TiTa2Mo4 (C2/m)

TiTa2Mo4 was modelled from TiTa2W4 (C2/m; itself made from W by substitution) by replacing W by Mo.

We optimised the atoms and lattice with plane-wave r2SCAN in VASP, keeping the symmetry. For comparison we relaxed it with PBEsol (GPAW) and the machine-learned potential PET-OMAD-S.

Computing times, on virtual CPUs of a shared Intel Xeon server
Method | k-points | One run
r2SCAN (VASP) | 13×13×6 | not given
r2SCAN (GPAW) | 13×13×6 | 12 min on 8 CPUs
PBEsol (GPAW) | 13×13×6 | 3.7 min on 8 CPUs
PET-OMAD-S | n/a | under 1 s on 1 CPU
One run is the wall time to compute the 7-atom cell from scratch, at fixed geometry with those k-points, plus any analysis of its bands, orbitals and charges, which differs between methods.

The density of states is a broadened average over interpolated bands, and can be 20% or more from the value at the Fermi level itself.

The crystal is monoclinic (C2/m). Its primitive cell in extended XYZ format, in Å:
7
Lattice="5.068 -1.5936 0.0483 5.068 1.5936 0.0483 -0.9454 0 7.0885" pbc="T T T"
Ti -0.473 0 3.544
Ta 6.678 0 4.692
Ta 2.512 0 2.493
Mo 5.57 0 1.531
Mo 8.65 0 0.571
Mo 0.541 0 6.614
Mo 3.62 0 5.654

Method | Formation energy (eV/atom) | Volume per atom (Å³) | Bulk modulus (GPa) | Density of states at E_F (states/eV per atom)
r2SCAN | −0.101 | 16.38 | n/a | 0.71
PBEsol | −0.103 | 15.98 | n/a | 0.72
PET-OMAD-S | −0.089 | 15.99 | 203 | n/a

It has no band gap in r2SCAN, and the states at the Fermi level are mainly Mo d and Ta d.

At 0 K, PET-OMAD-S finds no imaginary vibration in a supercell of 56 atoms.